Monoclinic Lu2TaNbSe8 from first principles

Lu2TaNbSe8 was modelled from LuTaO4 (P2/c) by replacing O by Se, then replacing 50% of the Ta by Nb in an ordered pattern.

Method
HSE06: hybrid DFT (our DFT code), gave the structure
r2SCAN: meta-GGA DFT (our DFT code), relaxed for itself
PET-MAD-S 1.6: machine-learned potential, relaxed for itself
revTPSS: meta-GGA DFT (VASP), at the HSE06 geometry

Computing times, on virtual CPUs of a shared AMD EPYC server
Method | k-points | One run
HSE06 (our DFT code) | 3×3×3 | 2.2 min on 2 CPUs
r2SCAN (our DFT code) | 4×4×4 | 2.6 min on 1 CPU
revTPSS (VASP) | 4×4×4 | not given
DD-r2SCANH (VASP) | 2×2×2 | not given
PET-MAD-S 1.6 | n/a | under 1 s on 1 CPU
PBEsol+DMFT (w2dynamics) | 6×6×6 | not given
One run is the wall time to compute the 12-atom cell from scratch, at fixed geometry with those k-points, plus any analysis of its bands, orbitals and charges, which differs between methods. One run of DD-r2SCANH (VASP) leaves out the run for its permittivity. Semilocal runs correct the energies, forces and stresses of HSE06 (our DFT code) for a coarse k-mesh, and a single run's time leaves them out. DMFT's k-points and times are for primitive cells, which can have fewer atoms, and one run covers its bands and all the iterations of its loop.

The HSE06 k-mesh is coarse, which can put its gap about 0.05 eV off.

Properties
Property | Method and value
Band gap (eV) | HSE06 gives 0.97, r2SCAN gives 0.59, revTPSS gives 0.36
Formation energy (eV/atom) | HSE06 gives −1.196, r2SCAN gives −1.226, PET-MAD-S 1.6 gives −1.242
Volume per atom (Å³) | HSE06 gives 24.42, r2SCAN gives 24.45, PET-MAD-S 1.6 gives 24.38
Harmonic-mean electron mass (m_e) | r2SCAN gives 1.183
Harmonic-mean hole mass (m_e) | r2SCAN gives 0.33

In HSE06 the gap is nearly direct. Dynamical mean-field theory (PBEsol+DMFT in w2dynamics; U = 3 eV and J = 0.48 eV on Nb d; a static U of 3 eV on Se p; no 4f states) describes the paramagnet at 600 K. Such results depend on U and J, and a gap is typically 0.6 eV off. The paramagnet is an insulator, whose states are 3% Nb d just below the gap and 51% just above. It has a gap of about 0.6 eV and no large unscreened d moment.

Stability
At 0 K, HSE06 finds no imaginary vibration at the zone centre, though PBEsol in our DFT code finds it unstable against strain.

Structure
The crystal is monoclinic (P2). Its primitive cell in extended XYZ format, in Å:
12
Lattice="0 -1.5673 6.292 6.9125 0 0 0 6.7319 0.027" pbc="T T T"
Se 0.539 0.457 1.469
Se 6.371 4.692 4.858
Se 0.539 1.342 4.837
Se 6.371 3.839 1.475
Se 2.986 2.895 1.643
Se 3.922 2.266 4.683
Se 2.986 -1.096 4.662
Se 3.922 6.265 1.649
Lu 1.708 5.049 0.02
Lu 5.201 1.683 0.007
Nb 4.688 4.265 3.166
Ta 2.243 0.899 3.153

Lu has 8 Se at 2.85 to 3.01 Å; Ta has 6 Se at 2.44 to 2.65 Å; Nb has 6 Se at 2.42 to 2.66 Å.